FeScO3 (R32)

This crystal was derived from FeAlO3 (R32; itself made from Fe2O3 by substitution) by replacing Al by Sc.

Method
PBEsol: plane-wave DFT, gave the structure
MACE-MPA-0: machine-learned potential, relaxed for itself
r2SCAN: meta-GGA DFT, at the PBEsol geometry

Computing times, on virtual CPUs of a shared Intel Xeon (Granite Rapids) server
Method | k-points | One run
PBEsol | 8×8×8 | 3.8 min on 1 CPU
r2SCAN | 8×8×8 | 2.6 min on 2 CPUs
HSE06 | 4×4×4 | 2.9 min on 2 CPUs
MACE-MPA-0 | n/a | under 1 s on 1 CPU
One run is the wall time to compute the 10-atom cell from scratch, at fixed geometry with those k-points, plus any analysis of its bands, orbitals and charges, which differs between methods.

Bulk FeScO3 was computed with parallel spins. At its relaxed geometry under PBEsol, the lower of two antiparallel starts ends about 310 meV per magnetic atom lower, so the moment, gap and stability given are not the ground state's.

Structure
The crystal is trigonal (R32). Its primitive cell in extended XYZ format, in Å:
10
Lattice="2.5913 1.4961 4.6645 -2.5913 1.4961 4.6645 0 -2.9922 4.6645" pbc="T T T"
O 1.786 0.102 4.664
O -0.981 1.496 4.664
O 0.762 -1.32 6.997
O -1.524 0 6.997
O 0.762 1.32 6.997
O -0.805 -1.598 4.664
Sc 0 0 1.481
Sc 0 0 12.513
Fe 0 0 5.533
Fe 0 0 8.461

Sc has 6 O at 2.03 to 2.19 Å; Fe has 6 O at 1.99 to 2.11 Å.

Properties
Property | Method and value
Band gap (eV) | PBEsol gives 0.00, r2SCAN gives 1.13
Formation energy (eV/atom) | PBEsol gives −2.329
Spin moment per atom (μB) | PBEsol gives 0.99, r2SCAN gives 1.00
Volume per atom (Å³) | PBEsol gives 10.85, MACE-MPA-0 gives 11.40
Bulk modulus (GPa) | MACE-MPA-0 gives 173

It has no band gap in PBEsol. The force field rigid-ion Morse disagrees on the bulk modulus, giving 221 GPa.

Stability
At 0 K, MACE-MPA-0 finds no imaginary vibration in a supercell of 80 atoms.